Relaxed structures: CaYRhGa

Films of CaYRhGa with (010) faces were cut to different thicknesses. Each has the bulk's composition, and bare surfaces. Indices refer to the conventional cell of the ordered crystal (Amm2). The in-plane lattice was held at the bulk's, and all atoms relaxed.

CaYRhGa (Amm2), relaxed in PBEsol:
{"group": "Amm2", "cell": {"a": 4.009, "b": 4.029, "c": 11.141}, "sites": [["Ca", "2a", 0, 0, 0.9997], ["Ga", "2b", 0.5, 0, 0.4127], ["Rh", "2a", 0, 0, 0.2742], ["Y", "2b", 0.5, 0, 0.7107]]}

The (010) surface of CaYRhGa (Amm2), 4.0 Å film, relaxed in r2SCAN:
8
Lattice="11.2282 0 0 0 4.041 0 0 0 15.0145" pbc="T T F"
Y 2.16 2.021 6.136
Ca 5.98 0 6.396
Ga 10.027 2.021 6.867
Rh 8.75 0 7.454
Rh 3.136 0 7.56
Ga 4.413 2.021 8.147
Ca 0.366 0 8.619
Y 7.774 2.021 8.879

The (010) surface of CaYRhGa (Amm2), 4.0 Å film, relaxed in PBEsol:
8
Lattice="11.1407 0 0 0 4.0086 0 0 0 15.0145" pbc="T T F"
Y 2.153 2.004 6.177
Ca 5.906 0 6.418
Ga 9.977 2.004 6.813
Rh 8.672 0 7.404
Rh 3.102 0 7.611
Ga 4.406 2.004 8.201
Ca 0.336 0 8.596
Y 7.723 2.004 8.837

The (010) surface of CaYRhGa (Amm2), 6.0 Å film, relaxed in r2SCAN:
12
Lattice="11.2282 0 0 0 4.041 0 0 0 17.029" pbc="T T F"
Ga 10.1 2.021 6.247
Ca 5.829 0 6.38
Rh 8.773 0 6.61
Y 2.3 2.021 6.789
Rh 2.962 0 8.514
Ca 10.961 0 8.514
Ga 4.833 2.021 8.514
Y 7.991 2.021 8.514
Y 2.3 2.021 10.24
Rh 8.773 0 10.419
Ca 5.829 0 10.649
Ga 10.1 2.021 10.782

The (010) surface of CaYRhGa (Amm2), 6.0 Å film, relaxed in PBEsol:
12
Lattice="11.1407 0 0 0 4.0086 0 0 0 17.029" pbc="T T F"
Ga 10.015 2.004 6.236
Ca 5.787 0 6.404
Rh 8.688 0 6.695
Y 2.298 2.004 6.795
Rh 2.955 0 8.514
Ca 10.895 0 8.514
Ga 4.787 2.004 8.514
Y 7.91 2.004 8.514
Y 2.298 2.004 10.234
Rh 8.688 0 10.334
Ca 5.787 0 10.625
Ga 10.015 2.004 10.793

The (010) surface of CaYRhGa (Amm2), 8.1 Å film, relaxed in r2SCAN:
16
Lattice="11.2282 0 0 0 4.041 0 0 0 19.0435" pbc="T T F"
Ca 5.951 0 6.296
Ga 10.024 2.021 6.425
Y 2.283 2.021 6.632
Rh 8.753 0 6.887
Rh 3.017 0 8.233
Ga 4.767 2.021 8.189
Ca 11.072 0 8.592
Y 7.967 2.021 8.763
Y 2.353 2.021 10.281
Ca 5.458 0 10.452
Rh 8.631 0 10.811
Ga 10.381 2.021 10.855
Rh 3.139 0 12.156
Y 7.897 2.021 12.411
Ga 4.41 2.021 12.618
Ca 0.337 0 12.748

The (010) surface of CaYRhGa (Amm2), 8.1 Å film, relaxed in PBEsol:
16
Lattice="11.1407 0 0 0 4.0086 0 0 0 19.0435" pbc="T T F"
Ca 5.897 0 6.333
Ga 9.941 2.004 6.445
Y 2.281 2.004 6.662
Rh 8.656 0 6.939
Ga 4.738 2.004 8.233
Rh 3.01 0 8.265
Ca 10.998 0 8.581
Y 7.893 2.004 8.768
Y 2.323 2.004 10.276
Ca 5.428 0 10.462
Rh 8.581 0 10.778
Ga 10.309 2.004 10.811
Rh 3.085 0 12.105
Y 7.852 2.004 12.381
Ga 4.371 2.004 12.598
Ca 0.327 0 12.711
